Relaxed structures: La2CoSnO6

Hydrostatic pressure was applied to La2CoSnO6. The atoms and the lattice relaxed at each pressure.

La2CoSnO6 (P4/mmm), at 3 GPa, spin-polarized, relaxed in PBEsol (VASP):
{"group": "P4/mmm", "cell": {"a": 3.917, "c": 7.884}, "sites": [["Co", "1d", 0.5, 0.5, 0.5], ["La", "2g", 0, 0, 0.2849], ["O", "2e", 0, 0.5, 0.5], ["O", "2f", 0, 0.5, 0], ["O", "2h", 0.5, 0.5, 0.2579], ["Sn", "1c", 0.5, 0.5, 0]]}

La2CoSnO6 (P4/mmm), at 6 GPa, spin-polarized, relaxed in PBEsol (VASP):
{"group": "P4/mmm", "cell": {"a": 3.899, "c": 7.837}, "sites": [["Co", "1d", 0.5, 0.5, 0.5], ["La", "2g", 0, 0, 0.2844], ["O", "2e", 0, 0.5, 0.5], ["O", "2f", 0, 0.5, 0], ["O", "2h", 0.5, 0.5, 0.258], ["Sn", "1c", 0.5, 0.5, 0]]}

La2CoSnO6 (P4/mmm), at 9 GPa, spin-polarized, relaxed in PBEsol (VASP):
{"group": "P4/mmm", "cell": {"a": 3.882, "c": 7.794}, "sites": [["Co", "1d", 0.5, 0.5, 0.5], ["La", "2g", 0, 0, 0.2839], ["O", "2e", 0, 0.5, 0.5], ["O", "2f", 0, 0.5, 0], ["O", "2h", 0.5, 0.5, 0.2581], ["Sn", "1c", 0.5, 0.5, 0]]}
